Ag2MgPb (P63/mmc)

This crystal was built from Na2MgPb (P63/mmc) by replacing Na by Ag.

Method
VASP relaxed the cell in r2SCAN, with PBE PAW potentials (Mg, Ag, Pb_d), a 520 eV cutoff, Gaussian smearing of 0.1 eV. A copy was also relaxed with PBE (VASP), the machine-learned potential MACE-MPA-0 and LAK (VASP).

Computing times, on virtual CPUs of a shared server
Method | k-points | One run
r2SCAN (VASP) | 10×10×5 | not given
r2SCAN (GPAW) | 10×10×5 | 3.5 min on 8 CPUs
PBE (VASP) | 10×10×5 | not given
LAK (VASP) | 10×10×5 | not given
MACE-MPA-0 | n/a | under 1 s on 1 CPU
One run is the wall time to compute the 8-atom cell from scratch, at fixed geometry with those k-points, plus any analysis of its bands, orbitals and charges, which differs between methods.

A machine-learned potential finds that this structure, once disturbed, distorts and gains at least 172 meV per atom. The density of states is a broadened average over interpolated bands, and can be 20% or more from the value at the Fermi level itself.

Structure
data_Ag2MgPb
_symmetry_space_group_name_H-M 'P63/mmc'
_symmetry_Int_Tables_number 194
_cell_length_a 4.914
_cell_length_b 4.914
_cell_length_c 8.573
_cell_angle_alpha 90
_cell_angle_beta 90
_cell_angle_gamma 120
loop_
_atom_site_label
_atom_site_fract_x
_atom_site_fract_y
_atom_site_fract_z
Ag1 0.6667 0.3333 0.0853
Mg1 0 0 0.25
Pb1 0.3333 0.6667 0.25

Properties
Property | Method and value
Formation energy (eV/atom) | r2SCAN gives 0.115, PBE gives 0.106, MACE-MPA-0 gives 0.113, LAK gives 0.168
Volume per atom (Å³) | r2SCAN gives 22.41, PBE gives 23.26, MACE-MPA-0 gives 23.27, LAK gives 24.71
Density of states at E_F (states/eV per atom) | r2SCAN gives 0.22, PBE gives 0.30, LAK gives 0.21

It has no band gap in r2SCAN.

Stability
At 0 K, MACE-MPA-0 finds it unstable, with imaginary vibration at the zone centre (down to 103i cm⁻¹). In r2SCAN it is unstable against its elements.